Tetragonal SrAu3Ga from first principles

This crystal was modelled from SrAu3Ge (P4/nmm) by replacing Ge by Ga.

How was it computed?
r2SCAN: meta-GGA DFT (our DFT code), gave the structure
HSE06: hybrid DFT (our DFT code), relaxed for itself
PBEsol: plane-wave DFT (our DFT code), relaxed for itself
SevenNet-0: machine-learned potential, relaxed for itself

Computing times, on virtual CPUs of a shared AMD EPYC server
Method | k-points | One run
r2SCAN (our DFT code) | 6×6×6 | 76 s on 1 CPU
r2SCAN (VASP) | 6×6×6 | not given
PBEsol (our DFT code) | 6×6×6 | 52 s on 1 CPU
r2SCAN+rVV10+SOC (our DFT code) | 6×6×6 | 3.2 min on 2 CPUs
HSE06 (our DFT code) | 6×6×6 | 82 s on 8 CPUs
SevenNet-0 | n/a | under 1 s on 1 CPU
One run is the wall time to compute the 10-atom cell from scratch, at fixed geometry with those k-points, plus any analysis of its bands, orbitals and charges, which differs between methods.

A machine-learned potential finds that this structure, once disturbed, distorts and gains at least 6 meV per atom. HSE06 tends to make a metal's bands too wide and its moments too large, so a GGA is often nearer to measurement. The density of states is a broadened average over interpolated bands, and can be 20% or more from the value at the Fermi level itself.

Where are the atoms?
The crystal is tetragonal (P4/nmm). Its primitive cell in extended XYZ format, in Å:
10
Lattice="6.4222 0 0 0 6.4222 0 0 0 5.3958" pbc="T T T"
Ga 3.211 0 3.921
Ga 0 3.211 1.474
Sr 0 0 0
Sr 3.211 3.211 0
Au 3.211 0 0.98
Au 0 3.211 4.416
Au 1.606 4.817 2.698
Au 4.817 4.817 2.698
Au 4.817 1.606 2.698
Au 1.606 1.606 2.698

What does the calculation predict?
Property | r2SCAN | HSE06 | PBEsol | SevenNet-0
Formation energy (eV/atom) | −0.612 | −0.552 | −0.546 | −0.576
Volume per atom (Å³) | 22.25 | 22.62 | 21.64 | 23.02
Bulk modulus (GPa) | n/a | n/a | 81 | 57
Density of states at E_F (states/eV per atom) | 0.27 | 0.25 | 0.30 | n/a
Shear modulus (GPa) | n/a | n/a | 22 | 12
Debye temperature from elasticity (K) | n/a | n/a | 165 | 123
Highest phonon at Γ (cm⁻¹) | n/a | n/a | 240 | 204

It has no band gap in r2SCAN. It has none in HSE06 either.

What is known of its stability?
At 0 K, SevenNet-0 finds a vibration that is very soft or unstable.